Zr6W (R-3)

This crystal was built from Ta6W (R-3) by replacing Ta by Zr.

How was it computed?
VASP relaxed the cell in r2SCAN, with PBE PAW potentials (Zr_sv, W_sv), a 500 eV cutoff, Gaussian smearing of 0.1 eV. A copy was also relaxed with PBEsol (GPAW) and the machine-learned potential PET-OMAD-S.

Computing times, on virtual CPUs of a shared Intel Xeon server
Method | k-points | One run
r2SCAN (VASP) | 12×12×12 | not given
r2SCAN (GPAW) | 12×12×12 | 46 min on 8 CPUs
PBEsol (GPAW) | 12×12×12 | 16 min on 8 CPUs
PET-OMAD-S | n/a | under 1 s on 1 CPU
One run is the wall time to compute the 7-atom cell from scratch, at fixed geometry with those k-points, plus any analysis of its bands, orbitals and charges, which differs between methods.

The density of states is a broadened average over interpolated bands, and can be 20% or more from the value at the Fermi level itself.

Where are the atoms?
data_Zr6W
_symmetry_space_group_name_H-M 'R-3'
_symmetry_Int_Tables_number 148
_cell_length_a 13.104
_cell_length_b 13.104
_cell_length_c 3.107
_cell_angle_alpha 90
_cell_angle_beta 90
_cell_angle_gamma 120
loop_
_atom_site_label
_atom_site_fract_x
_atom_site_fract_y
_atom_site_fract_z
Zr1 0.2248 0.0446 0.2747
W1 0 0 0

What does the calculation predict?
Property | r2SCAN | PBEsol | PET-OMAD-S
Formation energy (eV/atom) | 0.098 | 0.063 | 0.076
Volume per atom (Å³) | 22.00 | 20.97 | 21.03
Density of states at E_F (states/eV per atom) | 1.19 | 1.23 | n/a

It has no band gap in r2SCAN, and the states at the Fermi level are mainly Zr d.

What is known of its stability?
At 0 K, PET-OMAD-S finds almost no stiffness against one strain. In r2SCAN it is unstable against its elements.